Relaxed structures: La2Au2Ga

In La2Au2Ga, one La atom in 12 was replaced by Sr, Y or Lu. All runs used one cell of 30 atoms, in which the atoms and the lattice relaxed.

La2Au2Ga (P4/mbm), relaxed in r2SCAN (our DFT code):
{"group": "P4/mbm", "cell": {"a": 8.043, "c": 3.992}, "sites": [["Au", "4h", 0.126, 0.374, 0.5], ["Ga", "2b", 0, 0, 0.5], ["La", "4g", 0.1778, 0.6778, 0]]}

La2Au2Ga (P4/mbm), relaxed in optPBE-vdW (VASP):
{"group": "P4/mbm", "cell": {"a": 8.128, "c": 4.009}, "sites": [["Au", "4h", 0.1269, 0.3731, 0.5], ["Ga", "2b", 0, 0, 0.5], ["La", "4g", 0.1763, 0.6763, 0]]}

La2Au2Ga (P4/mbm), relaxed in HSE06 (our DFT code):
{"group": "P4/mbm", "cell": {"a": 8.075, "c": 3.977}, "sites": [["Au", "4h", 0.1258, 0.3742, 0.5], ["Ga", "2b", 0, 0, 0.5], ["La", "4g", 0.1773, 0.6773, 0]]}

Sr substituting for La in La2Au2Ga (P4/mbm), 1 in 12, relaxed in r2SCAN (our DFT code):
{"group": "Amm2", "cell": {"a": 12.031, "b": 11.349, "c": 11.375}, "sites": [["Au", "2b", 0.5, 0, 0.1253], ["Au", "2b", 0.5, 0, 0.873], ["Au", "4c", 0.1661, 0, 0.1285], ["Au", "4c", 0.1678, 0, 0.877], ["Au", "4e", 0.5, 0.1259, 0.5021], ["Au", "8f", 0.169, 0.1266, 0.4979], ["Ga", "4e", 0.5, 0.2499, 0.749], ["Ga", "8f", 0.1718, 0.2477, 0.2489], ["La", "2a", 0, 0, 0.3237], ["La", "4c", 0.3312, 0, 0.6787], ["La", "4c", 0.3356, 0, 0.3222], ["La", "4d", 0, 0.1783, 0.999], ["La", "8f", 0.3342, 0.1775, 0.0001], ["Sr", "2a", 0, 0, 0.677]]}

Sr substituting for La in La2Au2Ga (P4/mbm), 1 in 12, relaxed in PBEsol (our DFT code):
{"group": "Amm2", "cell": {"a": 12.016, "b": 11.135, "c": 11.155}, "sites": [["Au", "2b", 0.5, 0, 0.1266], ["Au", "2b", 0.5, 0, 0.8716], ["Au", "4c", 0.1661, 0, 0.1296], ["Au", "4c", 0.1676, 0, 0.8755], ["Au", "4e", 0.5, 0.1272, 0.5018], ["Au", "8f", 0.1688, 0.128, 0.4976], ["Ga", "4e", 0.5, 0.2495, 0.7496], ["Ga", "8f", 0.1724, 0.2481, 0.2493], ["La", "2a", 0, 0, 0.3247], ["La", "4c", 0.3314, 0, 0.6774], ["La", "4c", 0.3354, 0, 0.3233], ["La", "4d", 0, 0.1772, 0.9992], ["La", "8f", 0.3343, 0.1764, 0.0003], ["Sr", "2a", 0, 0, 0.6758]]}

Sr substituting for La in La2Au2Ga (P4/mbm), 1 in 12, relaxed in optPBE-vdW (VASP):
{"group": "Amm2", "cell": {"a": 12.069, "b": 11.484, "c": 11.506}, "sites": [["Au", "2b", 0.5, 0, 0.1264], ["Au", "2b", 0.5, 0, 0.8721], ["Au", "4c", 0.166, 0, 0.1291], ["Au", "4c", 0.1679, 0, 0.8758], ["Au", "4e", 0.5, 0.1269, 0.5015], ["Au", "8f", 0.1689, 0.1277, 0.4978], ["Ga", "4e", 0.5, 0.2498, 0.2497], ["Ga", "8f", 0.1739, 0.2483, 0.2491], ["La", "2a", 0, 0, 0.3252], ["La", "4c", 0.3316, 0, 0.6768], ["La", "4c", 0.3353, 0, 0.3237], ["La", "4d", 0, 0.1765, 0.9992], ["La", "8f", 0.3343, 0.1759, 0.0003], ["Sr", "2a", 0, 0, 0.6754]]}

Sr substituting for La in La2Au2Ga (P4/mbm), 1 in 12, relaxed in HSE06 (our DFT code):
{"group": "Amm2", "cell": {"a": 12.021, "b": 11.38, "c": 11.411}, "sites": [["Au", "2b", 0.5, 0, 0.1252], ["Au", "2b", 0.5, 0, 0.8735], ["Au", "4c", 0.166, 0, 0.1284], ["Au", "4c", 0.1676, 0, 0.8773], ["Au", "4e", 0.5, 0.1258, 0.5018], ["Au", "8f", 0.1694, 0.1264, 0.4984], ["Ga", "4e", 0.5, 0.2494, 0.2488], ["Ga", "8f", 0.1741, 0.2476, 0.2485], ["La", "2a", 0, 0, 0.3244], ["La", "4c", 0.3317, 0, 0.6785], ["La", "4c", 0.3357, 0, 0.3226], ["La", "4d", 0, 0.178, 0.9993], ["La", "8f", 0.3343, 0.1771, 0.9998], ["Sr", "2a", 0, 0, 0.6769]]}

Y substituting for La in La2Au2Ga (P4/mbm), 1 in 12, relaxed in r2SCAN (our DFT code):
{"group": "Amm2", "cell": {"a": 11.93, "b": 11.362, "c": 11.31}, "sites": [["Au", "2b", 0.5, 0, 0.1286], ["Au", "2b", 0.5, 0, 0.8757], ["Au", "4c", 0.1613, 0, 0.8681], ["Au", "4c", 0.1667, 0, 0.123], ["Au", "4e", 0.5, 0.1261, 0.4985], ["Au", "8f", 0.1626, 0.1252, 0.5059], ["Ga", "4e", 0.5, 0.2488, 0.2511], ["Ga", "8f", 0.1599, 0.2449, 0.7487], ["La", "2a", 0, 0, 0.3223], ["La", "4c", 0.33, 0, 0.3237], ["La", "4c", 0.3332, 0, 0.6785], ["La", "4d", 0, 0.1771, 0.9968], ["La", "8f", 0.3322, 0.178, 0.0001], ["Y", "2a", 0, 0, 0.6752]]}

Y substituting for La in La2Au2Ga (P4/mbm), 1 in 12, relaxed in PBEsol (our DFT code):
{"group": "Amm2", "cell": {"a": 11.911, "b": 11.151, "c": 11.101}, "sites": [["Au", "2b", 0.5, 0, 0.1292], ["Au", "2b", 0.5, 0, 0.8739], ["Au", "4c", 0.1613, 0, 0.8677], ["Au", "4c", 0.1668, 0, 0.1248], ["Au", "4e", 0.5, 0.1274, 0.4994], ["Au", "8f", 0.1629, 0.1265, 0.5045], ["Ga", "4e", 0.5, 0.2494, 0.2505], ["Ga", "8f", 0.1619, 0.2467, 0.7496], ["La", "2a", 0, 0, 0.3231], ["La", "4c", 0.3307, 0, 0.3244], ["La", "4c", 0.3326, 0, 0.6776], ["La", "4d", 0, 0.1763, 0.9979], ["La", "8f", 0.3323, 0.1772, 0.9997], ["Y", "2a", 0, 0, 0.6742]]}

Y substituting for La in La2Au2Ga (P4/mbm), 1 in 12, relaxed in optPBE-vdW (VASP):
{"group": "Amm2", "cell": {"a": 11.975, "b": 11.494, "c": 11.425}, "sites": [["Au", "2b", 0.5, 0, 0.1288], ["Au", "2b", 0.5, 0, 0.8742], ["Au", "4c", 0.1606, 0, 0.8675], ["Au", "4c", 0.1669, 0, 0.1245], ["Au", "4e", 0.5, 0.1272, 0.4997], ["Au", "8f", 0.1628, 0.1261, 0.5051], ["Ga", "4e", 0.5, 0.2494, 0.2502], ["Ga", "8f", 0.1621, 0.2474, 0.7495], ["La", "2a", 0, 0, 0.324], ["La", "4c", 0.3309, 0, 0.3252], ["La", "4c", 0.3326, 0, 0.6771], ["La", "4d", 0, 0.1759, 0.9975], ["La", "8f", 0.3322, 0.1765, 0.9994], ["Y", "2a", 0, 0, 0.6735]]}

Y substituting for La in La2Au2Ga (P4/mbm), 1 in 12, relaxed in HSE06 (our DFT code):
{"group": "Amm2", "cell": {"a": 11.893, "b": 11.406, "c": 11.35}, "sites": [["Au", "2b", 0.5, 0, 0.128], ["Au", "2b", 0.5, 0, 0.8755], ["Au", "4c", 0.1611, 0, 0.8688], ["Au", "4c", 0.1669, 0, 0.1231], ["Au", "4e", 0.5, 0.1258, 0.4995], ["Au", "8f", 0.1626, 0.125, 0.5053], ["Ga", "4e", 0.5, 0.2491, 0.2506], ["Ga", "8f", 0.1609, 0.2461, 0.7488], ["La", "2a", 0, 0, 0.3227], ["La", "4c", 0.3307, 0, 0.3243], ["La", "4c", 0.3326, 0, 0.6783], ["La", "4d", 0, 0.1767, 0.9967], ["La", "8f", 0.3323, 0.1776, 0.9999], ["Y", "2a", 0, 0, 0.6749]]}

Lu substituting for La in La2Au2Ga (P4/mbm), 1 in 12, relaxed in r2SCAN (our DFT code):
{"group": "Amm2", "cell": {"a": 11.916, "b": 11.372, "c": 11.274}, "sites": [["Au", "2b", 0.5, 0, 0.1296], ["Au", "2b", 0.5, 0, 0.8767], ["Au", "4c", 0.1583, 0, 0.865], ["Au", "4c", 0.167, 0, 0.1217], ["Au", "4e", 0.5, 0.1262, 0.4983], ["Au", "8f", 0.1607, 0.1248, 0.5093], ["Ga", "4e", 0.5, 0.2476, 0.2508], ["Ga", "8f", 0.1566, 0.2431, 0.7476], ["La", "2a", 0, 0, 0.3224], ["La", "4c", 0.3288, 0, 0.3246], ["La", "4c", 0.3334, 0, 0.6789], ["La", "4d", 0, 0.1769, 0.996], ["La", "8f", 0.3317, 0.1782, 0.9997], ["Lu", "2a", 0, 0, 0.6739]]}

Lu substituting for La in La2Au2Ga (P4/mbm), 1 in 12, relaxed in PBEsol (our DFT code):
{"group": "Amm2", "cell": {"a": 11.896, "b": 11.161, "c": 11.067}, "sites": [["Au", "2b", 0.5, 0, 0.1299], ["Au", "2b", 0.5, 0, 0.8745], ["Au", "4c", 0.1584, 0, 0.8651], ["Au", "4c", 0.1671, 0, 0.1238], ["Au", "4e", 0.5, 0.1274, 0.4996], ["Au", "8f", 0.1614, 0.1262, 0.5072], ["Ga", "4e", 0.5, 0.2485, 0.2502], ["Ga", "8f", 0.1601, 0.2458, 0.749], ["La", "2a", 0, 0, 0.3232], ["La", "4c", 0.33, 0, 0.3252], ["La", "4c", 0.3325, 0, 0.678], ["La", "4d", 0, 0.1761, 0.9973], ["La", "8f", 0.3318, 0.1772, 0.9992], ["Lu", "2a", 0, 0, 0.6727]]}

Lu substituting for La in La2Au2Ga (P4/mbm), 1 in 12, relaxed in optPBE-vdW (VASP):
{"group": "Amm2", "cell": {"a": 11.966, "b": 11.505, "c": 11.385}, "sites": [["Au", "2b", 0.5, 0, 0.1293], ["Au", "2b", 0.5, 0, 0.8747], ["Au", "4c", 0.1577, 0, 0.865], ["Au", "4c", 0.167, 0, 0.1237], ["Au", "4e", 0.5, 0.1273, 0.5], ["Au", "8f", 0.1615, 0.1258, 0.5076], ["Ga", "4e", 0.5, 0.2487, 0.25], ["Ga", "8f", 0.1617, 0.2471, 0.7491], ["La", "2a", 0, 0, 0.3241], ["La", "4c", 0.3305, 0, 0.3259], ["La", "4c", 0.3324, 0, 0.6775], ["La", "4d", 0, 0.1758, 0.9968], ["La", "8f", 0.3317, 0.1767, 0.9988], ["Lu", "2a", 0, 0, 0.672]]}

Lu substituting for La in La2Au2Ga (P4/mbm), 1 in 12, relaxed in HSE06 (our DFT code):
{"group": "Amm2", "cell": {"a": 11.889, "b": 11.412, "c": 11.314}, "sites": [["Au", "2b", 0.5, 0, 0.1286], ["Au", "2b", 0.5, 0, 0.876], ["Au", "4c", 0.1587, 0, 0.8667], ["Au", "4c", 0.1671, 0, 0.1223], ["Au", "4e", 0.5, 0.1259, 0.4997], ["Au", "8f", 0.1614, 0.1248, 0.5077], ["Ga", "4e", 0.5, 0.2482, 0.2504], ["Ga", "8f", 0.1598, 0.2453, 0.748], ["La", "2a", 0, 0, 0.3228], ["La", "4c", 0.3302, 0, 0.3251], ["La", "4c", 0.3325, 0, 0.6787], ["La", "4d", 0, 0.1766, 0.9958], ["La", "8f", 0.3319, 0.1777, 0.9996], ["Lu", "2a", 0, 0, 0.6738]]}
